Crystal record: Sc4MnPd2Zn (R-3m)

Sc4MnPd2Zn was derived from Sc4CoPd2Zn (R-3m) by replacing Co by Mn.

How was it computed?
We optimised the atoms and lattice with plane-wave r2SCAN in our DFT code, keeping the symmetry. We then ran LDA (VASP) on the result. For comparison we relaxed it with PBEsol (our DFT code) and the machine-learned potential PET-OMat-S.

Computing times, on virtual CPUs of a shared AMD EPYC server
Method | k-points | One run
r2SCAN (our DFT code) | 10×10×10 | 83 s on 1 CPU
PBEsol (our DFT code) | 10×10×10 | 66 s on 1 CPU
LDA (VASP) | 10×10×10 | not given
r2SCAN+rVV10 (our DFT code) | 10×10×10 | 65 s on 1 CPU
PET-OMat-S | n/a | under 1 s on 1 CPU
One run is the wall time to compute the 8-atom cell from scratch, at fixed geometry with those k-points, plus any analysis of its bands, orbitals and charges, which differs between methods.

The properties listed below are for a state with no moment on Mn. The formation energy's elemental references include antiferromagnetic fcc Mn. The density of states is a broadened average over interpolated bands, and can be 20% or more from the value at the Fermi level itself.

Where are the atoms?
The crystal is trigonal (R-3m). Its primitive cell in fractional coordinates:
a, b, c = 4.614, 4.614, 7.994 Å; α, β, γ = 106.77°, 90°, 60°
Sc 0.1194 0.7613 0.6419
Sc 0.8806 0.2387 0.3581
Sc 0.3707 0.2587 0.888
Sc 0.6293 0.7413 0.112
Mn 0 0 0
Zn 0.5 0 0.5
Pd 0.2494 0.5013 0.2519
Pd 0.7506 0.4987 0.7481

What is known of its stability?
At 0 K, PBEsol finds no imaginary vibration at the zone centre.

What does the calculation predict?
Property | Method and value
Formation energy (eV/atom) | r2SCAN gives −0.456, PBEsol gives −0.485, PET-OMat-S gives −0.499
Volume per atom (Å³) | r2SCAN gives 17.37, PBEsol gives 16.89, PET-OMat-S gives 17.68
Bulk modulus (GPa) | r2SCAN gives 108, PBEsol gives 111, PET-OMat-S gives 88
Density of states at E_F (states/eV per atom) | r2SCAN gives 0.59, PBEsol gives 0.69, LDA gives 0.75
Shear modulus (GPa) | r2SCAN gives 45, PBEsol gives 44, PET-OMat-S gives 34
Debye temperature from elasticity (K) | r2SCAN gives 347, PBEsol gives 343, PET-OMat-S gives 304

It has no band gap in r2SCAN, and the states at the Fermi level are mainly Sc d and Mn d.